Computed properties of In3Al3N2P4 (P3m1)

The starting structure is that of InP (P6_3mc), with 1/3 of the P replaced by N and 1/2 of the In replaced by Al in one ordered arrangement.

How was it computed?
Structure relaxed by PBEsol in the program VASP. Relaxed separately: the machine-learned potential MACE-MPA-0.

Computing times, on virtual CPUs of a shared server
Method | k-points | One run
PBEsol (VASP) | 10×10×2 | 3.1 min on 2 CPUs
MACE-MPA-0 | n/a | under 1 s on 1 CPU
One run is the wall time to compute the 12-atom cell from scratch, at fixed geometry with those k-points, plus any analysis of its bands, orbitals and charges, which differs between methods.

A machine-learned potential finds that this structure, once disturbed, distorts and gains at least 53 meV per atom. The formation energy's elemental references include orthorhombic P.

What does the calculation predict?
Property | PBEsol | MACE-MPA-0
Formation energy (eV/atom) | −0.256 | −0.310
Volume per atom (Å³) | 19.26 | 19.79
Bulk modulus (GPa) | n/a | 84

It has no band gap in PBEsol.

What is known of its stability?
At 0 K, MACE-MPA-0 finds no imaginary vibration in a supercell of 48 atoms.

Where are the atoms?
The crystal is trigonal (P3m1). Its primitive cell in extended XYZ format, in Å:
12
Lattice="3.7668 0 0 -1.8834 3.2622 0 0 0 18.8128" pbc="T T T"
N 0 0 5.527
N 0 0 17.893
Al 1.883 1.087 5.94
Al 0 0 16.013
Al 1.883 1.087 12.767
P 1.883 1.087 2.231
P 0 0 11.927
P 1.883 1.087 8.294
P 1.883 1.087 15.131
In 0 0 3.349
In 1.883 1.087 18.507
In 0 0 9.409